Relaxed structures: SnGeO4

Films of SnGeO4 with (010) faces were cut to different thicknesses. Each has the bulk's composition, and bare surfaces. Indices refer to the conventional cell of the ordered crystal (P21212). The in-plane lattice was held at the bulk's, and all atoms relaxed.

SnGeO4 (P21212), relaxed in PBE (VASP):
{"group": "P2_12_12", "cell": {"a": 4.569, "b": 5.104, "c": 5.625}, "sites": [["Ge", "2b", 0, 0.5, 0.9156], ["O", "4c", 0.2207, 0.6588, 0.654], ["O", "4c", 0.245, 0.1793, 0.8718], ["Sn", "2a", 0, 0, 0.5941]]}

The (010) surface of SnGeO4 (P21212), 5.1 Å film, relaxed in PBE (VASP):
12
Lattice="5.6248 0 0 0 4.569 0 0 0 17.3829" pbc="T T F"
O 1.589 1.319 6.541
O 4.597 0.79 6.597
Sn 3.243 2.023 7.43
Ge 0.442 0.311 7.533
O 2.116 3.731 7.989
O 5.016 3.249 8.114
O 0.609 0.965 9.268
O 3.509 1.447 9.394
Ge 5.183 2.595 9.85
Sn 2.382 4.307 9.953
O 1.028 3.074 10.786
O 4.036 3.603 10.842

The (010) surface of SnGeO4 (P21212), 7.7 Å film, relaxed in PBE (VASP):
18
Lattice="5.6248 0 0 0 4.569 0 0 0 19.9351" pbc="T T F"
O 1.891 1.523 6.378
O 4.853 0.816 6.517
Sn 3.488 2.167 7.349
Ge 0.739 0.546 7.389
O 1.962 3.837 7.979
O 4.859 3.27 8.332
O 0.697 1.202 9.131
O 3.559 1.25 9.175
Sn 2.198 0 9.968
Ge 4.97 2.284 9.968
O 3.559 3.319 10.761
O 0.697 3.367 10.804
O 4.859 1.299 11.603
O 1.962 0.732 11.956
Ge 0.739 4.023 12.546
Sn 3.488 2.402 12.586
O 4.853 3.753 13.418
O 1.891 3.046 13.557

The (010) surface of SnGeO4 (P21212), 10.2 Å film, relaxed in PBE (VASP):
24
Lattice="5.6248 0 0 0 4.569 0 0 0 22.4872" pbc="T T F"
O 2.038 1.467 6.356
O 4.996 0.761 6.486
Ge 0.87 0.531 7.377
Sn 3.628 2.043 7.364
O 2.037 3.774 7.948
O 4.914 3.222 8.346
O 0.839 1.197 9.109
O 3.71 1.131 9.194
Sn 2.294 4.42 9.922
Ge 5.095 2.261 9.979
O 3.633 3.181 10.809
O 0.685 3.426 10.846
O 4.94 1.142 11.642
O 1.992 0.896 11.678
Ge 0.53 4.546 12.509
Sn 3.331 2.135 12.565
O 1.915 3.416 13.293
O 4.786 3.482 13.378
O 0.711 0.938 14.141
O 3.588 1.489 14.539
Ge 4.755 2.815 15.11
Sn 1.997 4.327 15.123
O 0.629 3.045 16.001
O 3.587 3.751 16.131
